Relaxed structures: Ru2IrCuAl2

Films of Ru2IrCuAl2 were cut with (110) or (101) faces. Each has the bulk's composition, and bare surfaces. Indices refer to the conventional cell of the ordered crystal (P4/mmm). The in-plane lattice was held at the bulk's, and all atoms relaxed.

Ru2IrCuAl2 (P4/mmm), relaxed in PBEsol (GPAW):
{"group": "P4/mmm", "cell": {"a": 2.96, "c": 8.945}, "sites": [["Al", "2g", 0, 0, 0.3283], ["Cu", "1a", 0, 0, 0], ["Ir", "1d", 0.5, 0.5, 0.5], ["Ru", "2h", 0.5, 0.5, 0.1623]]}

Ru2IrCuAl2 (P4/mmm), relaxed in BEEF-vdW (VASP):
{"group": "P4/mmm", "cell": {"a": 2.987, "c": 9.116}, "sites": [["Al", "2g", 0, 0, 0.3299], ["Cu", "1a", 0, 0, 0], ["Ir", "1d", 0.5, 0.5, 0.5], ["Ru", "2h", 0.5, 0.5, 0.1673]]}

The (110) surface of Ru2IrCuAl2 (P4/mmm), 8.4 Å film, relaxed in r2SCAN (VASP):
24
Lattice="8.9941 0 0 0 4.1853 0 0 0 19.2824" pbc="T T F"
Al 3.037 2.093 6.344
Al 5.957 2.093 6.344
Cu 0 2.093 6.362
Ir 4.497 0 6.581
Ru 1.508 0 6.711
Ru 7.486 0 6.711
Ru 1.514 2.093 8.402
Ru 7.48 2.093 8.402
Ir 4.497 2.093 8.582
Al 2.979 0 8.685
Al 6.015 0 8.685
Cu 0 0 8.775
Cu 0 2.093 10.507
Al 2.979 2.093 10.598
Al 6.015 2.093 10.598
Ir 4.497 0 10.7
Ru 1.514 0 10.88
Ru 7.48 0 10.88
Ru 1.508 2.093 12.571
Ru 7.486 2.093 12.571
Ir 4.497 2.093 12.702
Cu 0 0 12.92
Al 3.037 0 12.938
Al 5.957 0 12.938

The (110) surface of Ru2IrCuAl2 (P4/mmm), 8.4 Å film, relaxed in PBEsol (GPAW):
24
Lattice="8.944 0 0 0 4.1858 0 0 0 19.2824" pbc="T T F"
Cu 0 2.093 6.297
Al 3.008 2.093 6.309
Al 5.936 2.093 6.309
Ir 4.472 0 6.602
Ru 1.461 0 6.721
Ru 7.483 0 6.721
Ru 1.464 2.093 8.375
Ru 7.48 2.093 8.375
Ir 4.472 2.093 8.569
Al 2.948 0 8.701
Al 5.996 0 8.701
Cu 0 0 8.797
Cu 0 2.093 10.485
Al 2.948 2.093 10.582
Al 5.996 2.093 10.582
Ir 4.472 0 10.713
Ru 1.464 0 10.908
Ru 7.48 0 10.908
Ru 1.461 2.093 12.562
Ru 7.483 2.093 12.562
Ir 4.472 2.093 12.68
Cu 0 0 12.985
Al 3.008 0 12.974
Al 5.936 0 12.974

The (110) surface of Ru2IrCuAl2 (P4/mmm), 8.4 Å film, relaxed in BEEF-vdW (VASP):
24
Lattice="9.1135 0 0 0 4.2244 0 0 0 19.2824" pbc="T T F"
Cu 0 2.112 6.294
Al 3.082 2.112 6.299
Al 6.031 2.112 6.299
Ir 4.557 0 6.552
Ru 1.553 0 6.678
Ru 7.56 0 6.678
Ru 1.546 2.112 8.38
Ru 7.567 2.112 8.38
Ir 4.557 2.112 8.571
Al 3.019 0 8.683
Al 6.095 0 8.683
Cu 0 0 8.767
Cu 0 2.112 10.516
Al 3.019 2.112 10.599
Al 6.095 2.112 10.599
Ir 4.557 0 10.711
Ru 1.546 0 10.902
Ru 7.567 0 10.902
Ru 1.553 2.112 12.604
Ru 7.56 2.112 12.604
Ir 4.557 2.112 12.73
Cu 0 0 12.989
Al 3.082 0 12.984
Al 6.031 0 12.984

The (101) surface of Ru2IrCuAl2 (P4/mmm), 8.4 Å film, relaxed in r2SCAN (VASP):
18
Lattice="9.4685 0 0 0 2.9594 0 0 0 20.5201" pbc="T T F"
Al 5.653 0 6.708
Ru 0.898 1.48 6.818
Cu 8.289 0 7.024
Ir 3.866 1.48 7.516
Al 2.03 0 8.4
Ru 6.729 1.48 8.411
Ru 9.388 1.48 9.033
Al 4.868 0 9.428
Cu 7.583 0 10.26
Ir 2.849 1.48 10.26
Al 0.83 0 11.092
Ru 5.778 1.48 11.487
Al 3.667 0 12.121
Ru 8.437 1.48 12.109
Ir 1.832 1.48 13.004
Cu 6.877 0 13.496
Ru 4.8 1.48 13.702
Al 0.045 0 13.812

The (101) surface of Ru2IrCuAl2 (P4/mmm), 8.4 Å film, relaxed in PBEsol (GPAW):
18
Lattice="9.421 0 0 0 2.9598 0 0 0 20.5201" pbc="T T F"
Al 5.633 0 6.683
Ru 0.91 1.48 6.79
Cu 8.261 0 6.981
Ir 3.858 1.48 7.538
Al 2.007 0 8.401
Ru 6.723 1.48 8.401
Ru 9.294 1.48 8.992
Al 4.868 0 9.453
Cu 7.545 0 10.26
Ir 2.834 1.48 10.26
Al 0.801 0 11.068
Ru 5.796 1.48 11.528
Al 3.662 0 12.119
Ru 8.367 1.48 12.119
Ir 1.811 1.48 12.982
Cu 6.829 0 13.539
Ru 4.759 1.48 13.73
Al 0.036 0 13.837

The (101) surface of Ru2IrCuAl2 (P4/mmm), 8.4 Å film, relaxed in BEEF-vdW (VASP):
18
Lattice="9.5904 0 0 0 2.9871 0 0 0 20.5201" pbc="T T F"
Al 5.718 0 6.67
Ru 0.964 1.494 6.742
Cu 8.417 0 6.984
Ir 3.905 1.494 7.495
Al 2.031 0 8.392
Ru 6.803 1.494 8.386
Ru 9.518 1.494 9.028
Al 4.932 0 9.427
Cu 7.681 0 10.26
Ir 2.885 1.494 10.26
Al 0.839 0 11.093
Ru 5.843 1.494 11.492
Al 3.74 0 12.128
Ru 8.558 1.494 12.134
Ir 1.866 1.494 13.026
Cu 6.945 0 13.537
Ru 4.807 1.494 13.778
Al 0.053 0 13.85
